Relaxed structures: MgCd3Hg2Te6

In MgCd3Hg2Te6, one Cd atom in 9 (site 1 of 3) was replaced by Ag or In. All runs used one cell of 36 atoms, in which the atoms and the lattice relaxed.

Ag substituting for Cd (site 1 of 3) in MgCd3Hg2Te6 (P3m1), 1 in 9, relaxed in r2SCAN:
{"group": "P31m", "cell": {"a": 7.977, "c": 22.775}, "sites": [["Ag", "1a", 0, 0, 0.9961], ["Cd", "2b", "1/3", "2/3", 0.9964], ["Cd", "3c", 0, 0.333, 0.5032], ["Cd", "3c", 0, 0.3343, 0.8343], ["Hg", "1a", 0, 0, 0.3348], ["Hg", "2b", "1/3", "2/3", 0.3351], ["Hg", "3c", 0, 0.3273, 0.165], ["Mg", "1a", 0, 0, 0.6677], ["Mg", "2b", "1/3", "2/3", 0.667], ["Te", "1a", 0, 0, 0.1202], ["Te", "1a", 0, 0, 0.4597], ["Te", "1a", 0, 0, 0.7904], ["Te", "2b", "1/3", "2/3", 0.1237], ["Te", "2b", "1/3", "2/3", 0.4599], ["Te", "2b", "1/3", "2/3", 0.7897], ["Te", "3c", 0, 0.3289, 0.958], ["Te", "3c", 0, 0.333, 0.6276], ["Te", "3c", 0, 0.3335, 0.2912]]}

Ag substituting for Cd (site 1 of 3) in MgCd3Hg2Te6 (P3m1), 1 in 9, relaxed in PBEsol:
{"group": "P31m", "cell": {"a": 7.901, "c": 22.555}, "sites": [["Ag", "1a", 0, 0, 0.9966], ["Cd", "2b", "1/3", "2/3", 0.9965], ["Cd", "3c", 0, 0.3332, 0.5026], ["Cd", "3c", 0, 0.3343, 0.8351], ["Hg", "1a", 0, 0, 0.3345], ["Hg", "2b", "1/3", "2/3", 0.3346], ["Hg", "3c", 0, 0.3275, 0.1647], ["Mg", "1a", 0, 0, 0.668], ["Mg", "2b", "1/3", "2/3", 0.6673], ["Te", "1a", 0, 0, 0.1194], ["Te", "1a", 0, 0, 0.4593], ["Te", "1a", 0, 0, 0.7914], ["Te", "2b", "1/3", "2/3", 0.1235], ["Te", "2b", "1/3", "2/3", 0.4594], ["Te", "2b", "1/3", "2/3", 0.7908], ["Te", "3c", 0, 0.3272, 0.9588], ["Te", "3c", 0, 0.333, 0.6269], ["Te", "3c", 0, 0.3334, 0.2907]]}

Ag substituting for Cd (site 1 of 3) in MgCd3Hg2Te6 (P3m1), 1 in 9, relaxed in HSE06:
{"group": "P31m", "cell": {"a": 7.976, "c": 22.774}, "sites": [["Ag", "1a", 0, 0, 0.9984], ["Cd", "2b", "1/3", "2/3", 0.9974], ["Cd", "3c", 0, 0.333, 0.5026], ["Cd", "3c", 0, 0.3342, 0.8337], ["Hg", "1a", 0, 0, 0.3345], ["Hg", "2b", "1/3", "2/3", 0.3349], ["Hg", "3c", 0, 0.3282, 0.1663], ["Mg", "1a", 0, 0, 0.6671], ["Mg", "2b", "1/3", "2/3", 0.6665], ["Te", "1a", 0, 0, 0.1212], ["Te", "1a", 0, 0, 0.4592], ["Te", "1a", 0, 0, 0.79], ["Te", "2b", "1/3", "2/3", 0.1238], ["Te", "2b", "1/3", "2/3", 0.4594], ["Te", "2b", "1/3", "2/3", 0.7894], ["Te", "3c", 0, 0.3285, 0.9577], ["Te", "3c", 0, 0.3331, 0.6272], ["Te", "3c", 0, 0.3336, 0.2914]]}

In substituting for Cd (site 1 of 3) in MgCd3Hg2Te6 (P3m1), 1 in 9, relaxed in r2SCAN:
{"group": "P31m", "cell": {"a": 8.073, "c": 22.621}, "sites": [["Cd", "2b", "1/3", "2/3", 0.0015], ["Cd", "3c", 0, 0.3336, 0.5008], ["Cd", "3c", 0, 0.3338, 0.8297], ["Hg", "1a", 0, 0, 0.3332], ["Hg", "2b", "1/3", "2/3", 0.3325], ["Hg", "3c", 0, 0.3361, 0.1682], ["In", "1a", 0, 0, 0.9988], ["Mg", "1a", 0, 0, 0.6644], ["Mg", "2b", "1/3", "2/3", 0.6641], ["Te", "1a", 0, 0, 0.1263], ["Te", "1a", 0, 0, 0.4604], ["Te", "1a", 0, 0, 0.7897], ["Te", "2b", "1/3", "2/3", 0.126], ["Te", "2b", "1/3", "2/3", 0.46], ["Te", "2b", "1/3", "2/3", 0.7892], ["Te", "3c", 0, 0.3329, 0.2937], ["Te", "3c", 0, 0.3332, 0.6277], ["Te", "3c", 0, 0.3395, 0.9567]]}

In substituting for Cd (site 1 of 3) in MgCd3Hg2Te6 (P3m1), 1 in 9, relaxed in PBEsol:
{"group": "P31m", "cell": {"a": 8.001, "c": 22.396}, "sites": [["Cd", "2b", "1/3", "2/3", 0.0017], ["Cd", "3c", 0, 0.3335, 0.5003], ["Cd", "3c", 0, 0.3338, 0.8301], ["Hg", "1a", 0, 0, 0.3329], ["Hg", "2b", "1/3", "2/3", 0.3325], ["Hg", "3c", 0, 0.3359, 0.168], ["In", "1a", 0, 0, 0.9988], ["Mg", "1a", 0, 0, 0.6645], ["Mg", "2b", "1/3", "2/3", 0.6642], ["Te", "1a", 0, 0, 0.1269], ["Te", "1a", 0, 0, 0.46], ["Te", "1a", 0, 0, 0.7904], ["Te", "2b", "1/3", "2/3", 0.1263], ["Te", "2b", "1/3", "2/3", 0.4597], ["Te", "2b", "1/3", "2/3", 0.7899], ["Te", "3c", 0, 0.3331, 0.2937], ["Te", "3c", 0, 0.3332, 0.627], ["Te", "3c", 0, 0.3405, 0.9569]]}

In substituting for Cd (site 1 of 3) in MgCd3Hg2Te6 (P3m1), 1 in 9, relaxed in HSE06:
{"group": "P31m", "cell": {"a": 8.056, "c": 22.763}, "sites": [["Cd", "2b", "1/3", "2/3", 0.0007], ["Cd", "3c", 0, 0.3332, 0.5016], ["Cd", "3c", 0, 0.3335, 0.8294], ["Hg", "1a", 0, 0, 0.3342], ["Hg", "2b", "1/3", "2/3", 0.3345], ["Hg", "3c", 0, 0.3365, 0.1687], ["In", "1a", 0, 0, 0.9995], ["Mg", "1a", 0, 0, 0.6646], ["Mg", "2b", "1/3", "2/3", 0.6644], ["Te", "1a", 0, 0, 0.1256], ["Te", "1a", 0, 0, 0.4603], ["Te", "1a", 0, 0, 0.7888], ["Te", "2b", "1/3", "2/3", 0.125], ["Te", "2b", "1/3", "2/3", 0.4606], ["Te", "2b", "1/3", "2/3", 0.7885], ["Te", "3c", 0, 0.3331, 0.6276], ["Te", "3c", 0, 0.3333, 0.2934], ["Te", "3c", 0, 0.3363, 0.9558]]}
